Triclinic In2LuAlSe2S4 from first principles

In2LuAlSe2S4 was derived from Y2ScAlS6 (R3) by replacing Sc by Lu, then replacing Y by In, then replacing 33.3% of the S by Se in an ordered pattern.

Method
Structure relaxed by r2SCAN in our DFT code. Also run on that structure: the hybrid HSE06 (our DFT code). Relaxed separately: PBEsol (our DFT code).

Computing times, on virtual CPUs of a shared AMD EPYC server
Method | k-points | One run
r2SCAN (our DFT code) | 5×5×5 | 3 min on 1 CPU
PBEsol (our DFT code) | 5×5×5 | 1.9 min on 1 CPU
r2SCAN+SOC (our DFT code) | 5×5×5 | 2.4 min on 4 CPUs
HSE06 (our DFT code) | 3×3×3 | 2 min on 1 CPU
DD-PBE0 (VASP) | 3×3×3 | not given
One run is the wall time to compute the 10-atom cell from scratch, at fixed geometry with those k-points, plus any analysis of its bands, orbitals and charges, which differs between methods. One run of DD-PBE0 (VASP) leaves out the run for its permittivity.

The formation energy's elemental references include the S8 molecule.

Structure
The crystal is triclinic (P1). Its primitive cell in extended XYZ format, in Å:
10
Lattice="3.3032 2.072 6.0161 -3.2393 2.0512 5.9871 0.014 -3.6981 5.8651" pbc="T T T"
Al 0.068 0.118 5.326
S -1.137 2.312 10.035
S -1.179 -1.875 9.907
S 1.009 -1.514 6.856
S -1.849 0.102 6.881
Se 2.388 0.243 9.97
Se 0.993 1.875 6.925
Lu 0.01 0.331 14.179
In -3.083 -1.603 11.769
In -0.101 0.244 8.956

Properties
Property | r2SCAN | HSE06 | PBEsol
Band gap (eV) | 1.60 | 1.95 | 1.17
Formation energy (eV/atom) | −1.170 | n/a | −0.979
Volume per atom (Å³) | 22.43 | n/a | 22.02
Mean static permittivity | 19.1 | n/a | 20.4
Bulk modulus (GPa) | n/a | n/a | 77
Harmonic-mean electron mass (m_e) | 0.217 | n/a | 0.178

In r2SCAN the gap is indirect; the valence edge is mainly Se p and S p.

Stability
At 0 K, r2SCAN finds no imaginary vibration at the zone centre. Its r2SCAN energy of mixing from In2LuAlS6 and In2LuAlSe6 in the R3 structure is +9 meV/atom.